Relaxed structures: Pt3SeS5

Sheets with different numbers of (0001) layers were taken from layered Pt3SeS5, stacked as in the bulk. Each sheet stands free in vacuum, and its atoms and in-plane lattice relaxed.

Pt3SeS5 (R3), relaxed in PBE+D3(BJ) (GPAW):
{"group": "R3", "cell": {"a": 6.258, "c": 14.058}, "sites": [["Pt", "9b", 0.0004, 0.6627, 0.999], ["S", "3a", 0, 0, 0.4181], ["S", "3a", 0, 0, 0.7507], ["S", "9b", 0.0047, 0.3374, 0.5802], ["Se", "3a", 0, 0, 0.0936]]}

A sheet of Pt3SeS5 (R3), 1 layer, relaxed in PBE+D3(BJ) (GPAW):
9
Lattice="6.1732 0 0 -3.0866 5.3462 0 0 0 15.5292" pbc="T T F"
Se 0 0 6.444
S 3.087 1.782 6.6
S 0 3.564 6.6
Pt 4.094 0 7.832
Pt 1.04 1.801 7.832
Pt -2.047 3.545 7.832
S 2.036 0 9.07
S -1.018 1.763 9.07
S 2.069 3.583 9.07

A sheet of Pt3SeS5 (R3), 2 layers, relaxed in PBE+D3(BJ) (GPAW):
18
Lattice="6.209 0 0 -3.1045 5.3771 0 0 0 20.2377" pbc="T T F"
Se 0 0 6.396
S 3.104 1.792 6.543
S 0 3.585 6.551
Pt 4.116 0.002 7.779
Pt 1.048 1.811 7.779
Pt 4.149 3.564 7.779
S -1.021 1.775 8.987
S 2.078 3.605 8.987
S -1.057 5.374 8.987
Se 3.104 1.792 11.249
S 0 0 11.39
S 0 3.585 11.387
Pt 1.01 1.793 12.592
Pt -2.057 3.606 12.592
Pt 1.047 5.356 12.592
S 2.083 0.024 13.829
S 5.147 1.792 13.829
S 2.084 3.561 13.829
